Cubic TaNb3 from first principles

This crystal was built from TiMo3 (Pm-3n; itself made from Mo3Al by substitution) by replacing Ti by Ta, then replacing Mo by Nb.

Method
The geometry is from PBEsol (VASP, 450 eV cutoff) under symmetry constraints. Values from the machine-learned potential MACE-MPA-0, TPSS (VASP) and revPBE (GPAW) follow a separate relaxation.

Computing times, on virtual CPUs of a shared server
Method | k-points | One run
PBEsol (VASP) | 7×7×7 | not given
revPBE (GPAW) | 7×7×7 | 1.8 min on 2 CPUs
TPSS (VASP) | 7×7×7 | not given
MACE-MPA-0 | n/a | under 1 s on 1 CPU
One run is the wall time to compute the 8-atom cell from scratch, at fixed geometry with those k-points, plus any analysis of its bands, orbitals and charges, which differs between methods.

The density of states is a broadened average over interpolated bands, and can be 20% or more from the value at the Fermi level itself. PBEsol: This metal's shear constants change too much with the k-mesh or smearing to give.

Structure
The crystal is cubic (Pm-3n). Its primitive cell in extended XYZ format, in Å:
8
Lattice="5.2382 0 0 0 5.2382 0 0 0 5.2382" pbc="T T T"
Ta 0 0 0
Ta 2.619 2.619 2.619
Nb 1.31 0 2.619
Nb 3.929 0 2.619
Nb 0 2.619 1.31
Nb 0 2.619 3.929
Nb 2.619 3.929 0
Nb 2.619 1.31 0

Properties
Property | Method and value
Formation energy (eV/atom) | PBEsol gives 0.072, MACE-MPA-0 gives 0.024, TPSS gives 0.081, revPBE gives 0.055
Volume per atom (Å³) | PBEsol gives 17.97, MACE-MPA-0 gives 18.67, TPSS gives 18.55, revPBE gives 18.79
Bulk modulus (GPa) | PBEsol gives 185, MACE-MPA-0 gives 183
Density of states at E_F (states/eV per atom) | PBEsol gives 1.31, TPSS gives 1.26, revPBE gives 1.30
Highest phonon at Γ (cm⁻¹) | PBEsol gives 240, MACE-MPA-0 gives 252

It has no band gap in PBEsol, and the states at the Fermi level are mainly Nb d and Ta d.

Stability
At 0 K, PBEsol finds no imaginary vibration at the zone centre. In PBEsol it is unstable against its elements.